CsSrScI6 (P312)

CsSrScI6 was built from CsSrInCl6 (P312) by replacing Cl by I, then replacing In by Sc.

The geometry is from r2SCAN (our DFT code, 500 eV cutoff) under symmetry constraints. Single-point runs followed with the hybrid HSE06 (our DFT code). Values from PBEsol (our DFT code) and the machine-learned potential PET-OMAD-S follow a separate relaxation.

Computing times, on virtual CPUs of a shared AMD EPYC server
Method | k-points | One run
r2SCAN (our DFT code) | 4×4×3 | 91 s on 1 CPU
PBEsol (our DFT code) | 4×4×3 | 40 s on 1 CPU
TASK (VASP) | 4×4×3 | not given
rSCAN (GPAW) | 4×4×3 | not given
M05 (VASP) | 2×2×2 | not given
HSE06 (our DFT code) | 2×2×2 | 59 s on 1 CPU
PET-OMAD-S | n/a | under 1 s on 1 CPU
One run is the wall time to compute the 9-atom cell from scratch, at fixed geometry with those k-points, plus any analysis of its bands, orbitals and charges, which differs between methods.

Spin-orbit coupling is left out of the properties listed below, though the crystal holds I. The formation energy's elemental references include the I2 molecule.

The crystal is trigonal (P312). Its primitive cell in extended XYZ format, in Å:
9
Lattice="8.0474 0 0 -4.0237 6.9692 0 0 0 8.4547" pbc="T T T"
I 2.938 0.24 5.948
I 6.371 2.424 5.948
I 2.762 4.305 5.948
I 5.285 4.305 2.506
I 5.109 0.24 2.506
I 1.677 2.424 2.506
Sr 0 4.646 4.227
Sc 4.024 2.323 4.227
Cs 0 0 0

Cs has 6 I at 3.87 Å; Sr has 6 I at 3.27 Å; Sc has 6 I at 2.91 Å.

Property | r2SCAN | HSE06 | PBEsol | PET-OMAD-S
Band gap (eV) | 2.98 | 3.83 | 2.66 | n/a
Formation energy (eV/atom) | −1.845 | n/a | −1.668 | −1.621
Volume per atom (Å³) | 52.69 | n/a | 50.33 | 50.23
Bulk modulus (GPa) | n/a | n/a | 9 | 9
Mean electronic permittivity | 3.09 | n/a | 3.40 | n/a
Shear modulus (GPa) | n/a | n/a | 3 | 2

In r2SCAN the gap is direct; the valence edge is mainly I p; the conduction edge is mainly Sc d. Local-orbital PBEsol in the program SIESTA disagrees on the volume per atom, giving 45.78 Å³.

At 0 K, r2SCAN finds a vibration that is very soft or unstable.